AgCu5 (P-3m1)

The starting structure is a calculated one from the Open Quantum Materials Database.

How was it computed?
We optimised the atoms and lattice with plane-wave r2SCAN in VASP, keeping the symmetry. For comparison we relaxed it with the machine-learned potential MACE-MPA-0.

Computing times, on virtual CPUs of a shared Intel Xeon server
Method | k-points | One run
r2SCAN (VASP) | 17×17×3 | not given
r2SCAN (GPAW) | 17×17×3 | 2.5 min on 8 CPUs
TM (VASP) | 17×17×3 | not given
LAK (VASP) | 17×17×3 | not given
RPA@PBEsol (VASP) | n/a | not given
MACE-MPA-0 | n/a | under 1 s on 1 CPU
One run is the wall time to compute the 6-atom cell from scratch, at fixed geometry with those k-points, plus any analysis of its bands, orbitals and charges, which differs between methods. The RPA's time for a cell covers about twenty starts of its program, on the primitive cell and several k-meshes, which count as one run.

The density of states is a broadened average over interpolated bands, and can be 20% or more from the value at the Fermi level itself.

What does the calculation predict?
Method | Formation energy (eV/atom) | Volume per atom (Å³) | Bulk modulus (GPa) | Density of states at E_F (states/eV per atom)
r2SCAN | 0.090 | 12.59 | n/a | 0.28
MACE-MPA-0 | 0.078 | 13.21 | 121 | n/a

It has no band gap in r2SCAN.

What is known of its stability?
At 0 K, MACE-MPA-0 finds no imaginary vibration at the zone centre. In r2SCAN it is unstable against its elements. The RPA's numerical error is about 5 meV per atom in a crystal with a clear gap and 15 in one without, or at times three times that, so it doesn't resolve smaller differences. In RPA@PBEsol (VASP), at the r2SCAN geometry and so with some strain energy, this crystal's formation energy from the elements is 0.074 eV/atom.

Where are the atoms?
data_AgCu5
_symmetry_space_group_name_H-M 'P-3m1'
_symmetry_Int_Tables_number 164
_cell_length_a 2.632
_cell_length_b 2.632
_cell_length_c 12.595
_cell_angle_alpha 90
_cell_angle_beta 90
_cell_angle_gamma 120
loop_
_atom_site_label
_atom_site_fract_x
_atom_site_fract_y
_atom_site_fract_z
Cu1 0 0 0
Cu2 0.3333 0.6667 0.1595
Cu3 0.6667 0.3333 0.3183
Ag1 0 0 0.5